Relaxed structures: FePt3Ni8

One point defect at a time was put into FePt3Ni8: Ni vacancy (site 1 of 5); Fe-on-Pt antisite (next to 2 Fe and 10 Ni). The perfect cell has 24 atoms. Its lattice was held, and the atoms relaxed.

FePt3Ni8 (P2/m), spin-polarized, relaxed in r2SCAN:
{"group": "P2/m", "cell": {"a": 5.139, "b": 3.629, "c": 8.13, "beta": 108.27}, "sites": [["Fe", "1b", 0, 0.5, 0], ["Ni", "1c", 0, 0, 0.5], ["Ni", "1e", 0.5, 0.5, 0], ["Ni", "2m", 0.3352, 0, 0.1675], ["Ni", "2n", 0.1689, 0.5, 0.332], ["Ni", "2n", 0.3301, 0.5, 0.6634], ["Pt", "1g", 0.5, 0, 0.5], ["Pt", "2m", 0.1664, 0, 0.8324]]}

FePt3Ni8 (P2/m), spin-polarized, relaxed in r2SCAN+rVV10:
{"group": "P2/m", "cell": {"a": 5.121, "b": 3.616, "c": 8.099, "beta": 108.28}, "sites": [["Fe", "1b", 0, 0.5, 0], ["Ni", "1c", 0, 0, 0.5], ["Ni", "1e", 0.5, 0.5, 0], ["Ni", "2m", 0.3351, 0, 0.1675], ["Ni", "2n", 0.1688, 0.5, 0.3322], ["Ni", "2n", 0.3302, 0.5, 0.6635], ["Pt", "1g", 0.5, 0, 0.5], ["Pt", "2m", 0.1665, 0, 0.8324]]}

A neutral Ni vacancy (site 1 of 5) in FePt3Ni8 (P2/m), 24-atom cell, spin-polarized, relaxed in r2SCAN:
{"group": "C2/m", "cell": {"a": 10.278, "b": 7.258, "c": 8.143, "beta": 108.54}, "sites": [["Fe", "4i", 0.2445, 0.5, 0.0012], ["Ni", "2a", 0, 0, 0], ["Ni", "4h", 0, 0.2508, 0.5], ["Ni", "4i", 0.0837, 0.5, 0.3316], ["Ni", "4i", 0.0849, 0, 0.3365], ["Ni", "4i", 0.1634, 0.5, 0.6668], ["Ni", "4i", 0.1685, 0, 0.6699], ["Ni", "8j", 0.1677, 0.2442, 0.1678], ["Pt", "4f", 0.25, 0.25, 0.5], ["Pt", "8j", 0.0808, 0.2513, 0.8352]]}

A neutral Ni vacancy (site 1 of 5) in FePt3Ni8 (P2/m), 24-atom cell, spin-polarized, relaxed in PBEsol:
{"group": "C2/m", "cell": {"a": 10.213, "b": 7.215, "c": 8.07, "beta": 108.51}, "sites": [["Fe", "4i", 0.2476, 0.5, 0.0018], ["Ni", "2a", 0, 0, 0], ["Ni", "4h", 0, 0.2512, 0.5], ["Ni", "4i", 0.0842, 0, 0.3352], ["Ni", "4i", 0.0859, 0.5, 0.3334], ["Ni", "4i", 0.1639, 0.5, 0.6673], ["Ni", "4i", 0.1662, 0, 0.6697], ["Ni", "8j", 0.1698, 0.2461, 0.1673], ["Pt", "4f", 0.25, 0.25, 0.5], ["Pt", "8j", 0.0791, 0.255, 0.8371]]}

A neutral Ni vacancy (site 1 of 5) in FePt3Ni8 (P2/m), 24-atom cell, spin-polarized, relaxed in r2SCAN+rVV10:
{"group": "C2/m", "cell": {"a": 10.242, "b": 7.232, "c": 8.112, "beta": 108.55}, "sites": [["Fe", "4i", 0.2447, 0.5, 0.0016], ["Ni", "2a", 0, 0, 0], ["Ni", "4h", 0, 0.251, 0.5], ["Ni", "4i", 0.0841, 0.5, 0.3314], ["Ni", "4i", 0.0848, 0, 0.3363], ["Ni", "4i", 0.1635, 0.5, 0.6668], ["Ni", "4i", 0.1679, 0, 0.6697], ["Ni", "8j", 0.168, 0.2446, 0.1678], ["Pt", "4f", 0.25, 0.25, 0.5], ["Pt", "8j", 0.0804, 0.2519, 0.8354]]}

A neutral Fe-on-Pt antisite (next to 2 Fe and 10 Ni) in FePt3Ni8 (P2/m), 24-atom cell, spin-polarized, relaxed in r2SCAN:
24
Lattice="5.139 -3.6292 -0.0067 5.139 3.6292 -0.0067 -2.5795 0 7.7234" pbc="T T T"
Ni 3.858 0 1.216
Pt 1.303 0 1.266
Pt 6.423 0 1.294
Ni 8.99 0 1.28
Ni 2.569 -1.81 2.594
Ni 5.128 -1.818 2.567
Ni 2.569 1.81 2.594
Ni 5.128 1.818 2.567
Pt -1.275 0 3.866
Ni 1.286 0 3.888
Pt 3.838 0 3.863
Ni 6.422 0 3.86
Ni 2.543 -1.775 5.187
Ni 5.15 -1.848 5.15
Ni 2.543 1.775 5.187
Ni 5.15 1.848 5.15
Ni -1.276 0 6.413
Fe 1.22 0 6.377
Ni 3.798 0 6.433
Pt 6.4 0 6.415
Ni 0.027 -1.791 7.696
Fe 2.563 -1.812 7.71
Ni 0.027 1.791 7.696
Fe 2.563 1.812 7.71

A neutral Fe-on-Pt antisite (next to 2 Fe and 10 Ni) in FePt3Ni8 (P2/m), 24-atom cell, spin-polarized, relaxed in PBEsol:
24
Lattice="5.1064 -3.6076 -0.003 5.1064 3.6076 -0.003 -2.5577 0 7.6537" pbc="T T T"
Ni 3.836 0 1.209
Pt 1.283 0 1.26
Pt 6.385 0 1.277
Ni 8.934 0 1.267
Ni 5.1 -1.805 2.546
Ni 5.1 1.805 2.546
Ni 2.552 -1.794 2.57
Ni 2.552 1.794 2.57
Pt -1.277 0 3.829
Pt 3.833 0 3.834
Ni 6.383 0 3.833
Ni 1.283 0 3.86
Ni 2.533 -1.767 5.139
Ni 5.125 -1.842 5.11
Ni 2.533 1.767 5.139
Ni 5.125 1.842 5.11
Fe 1.225 0 6.33
Ni -1.257 0 6.371
Ni 3.775 0 6.383
Pt 6.37 0 6.369
Ni 0.028 -1.778 7.63
Fe 2.542 -1.789 7.638
Ni 0.028 1.778 7.63
Fe 2.542 1.789 7.638

A neutral Fe-on-Pt antisite (next to 2 Fe and 10 Ni) in FePt3Ni8 (P2/m), 24-atom cell, spin-polarized, relaxed in r2SCAN+rVV10:
24
Lattice="5.121 -3.6159 -0.0069 5.121 3.6159 -0.0069 -2.5708 0 7.6943" pbc="T T T"
Ni 3.844 0 1.213
Pt 1.297 0 1.263
Pt 6.401 0 1.288
Ni 8.958 0 1.275
Ni 2.56 -1.803 2.584
Ni 5.11 -1.811 2.557
Ni 2.56 1.803 2.584
Ni 5.11 1.811 2.557
Pt 3.828 0 3.848
Ni 6.399 0 3.845
Pt -1.273 0 3.851
Ni 1.281 0 3.874
Ni 5.132 -1.842 5.131
Ni 5.132 1.842 5.131
Ni 2.534 -1.769 5.166
Ni 2.534 1.769 5.166
Ni -1.271 0 6.39
Fe 1.216 0 6.354
Ni 3.785 0 6.408
Pt 6.378 0 6.391
Ni 0.025 -1.784 7.667
Fe 2.552 -1.804 7.68
Ni 0.025 1.784 7.667
Fe 2.552 1.804 7.68
